Crystal record: BeIn2SiN4 (I-42m)

This crystal was derived from BeAl2SiN4 (I-42m) by replacing Al by In.

How was it computed?
r2SCAN: meta-GGA DFT (VASP), gave the structure
HSE06: hybrid DFT (VASP), at the r2SCAN geometry

Computing times, on virtual CPUs of a shared AMD EPYC server
Method | k-points | One run
r2SCAN (VASP) | 8×8×8 | not given
LMBJ (VASP) | 8×8×8 | not given
MS2 (GPAW) | 8×8×8 | 3.1 min on 8 CPUs
HSE06 (VASP) | 4×4×4 | not given
revM11 (VASP) | 4×4×4 | not given
One run is the wall time to compute the 8-atom cell from scratch, at fixed geometry with those k-points, plus any analysis of its bands, orbitals and charges, which differs between methods.

For the thermal conductivity, force constants were fitted to randomly displaced supercells, with k-meshes of their own, for the phonons' Boltzmann equation with three-phonon, four-phonon and isotope scattering. The crystal is perfect, ordered and at its 0 K volume, and conduction and scattering by electrons are left out. With r2SCAN or PBEsol, half of about 90 measured crystals came within a fifth and nine in ten within a factor of 2, not counting the softest and most anharmonic, for which no value is given. Where no program gave Born charges under r2SCAN, PBEsol's were used, which in eleven tests changed a value by up to 4%. A learned potential lacks long-range dipole forces, and is typically 10 to 25% from DFT.

What does the calculation predict?
Property | r2SCAN | HSE06
Band gap (eV) | 1.75 | 2.53
Formation energy (eV/atom) | −0.588 | n/a
Volume per atom (Å³) | 11.69 | n/a
Mean lattice thermal conductivity at 300 K (W/(m K)) | 24.3 | n/a

In r2SCAN the gap is direct; the valence edge is mainly N p; the conduction edge is mainly N s and In s. revM11 typically makes a semiconductor's gap 4.3 eV too wide. The hybrid revM11 in the program VASP disagrees on the band gap, giving 8.13 eV.

What is known of its stability?
At 0 K, r2SCAN finds no imaginary vibration at the zone centre.

Where are the atoms?
The crystal is tetragonal (I-42m). Its primitive cell in extended XYZ format, in Å:
8
Lattice="-2.2466 2.2466 4.6315 2.2466 -2.2466 4.6315 2.2466 2.2466 -4.6315" pbc="T T T"
Be 0 0 0
N 1.084 -1.084 3.73
N 1.163 1.163 0.902
N -1.084 1.084 3.73
N 1.084 1.084 5.533
In 2.247 0 2.316
In 0 2.247 2.316
Si 0 0 4.631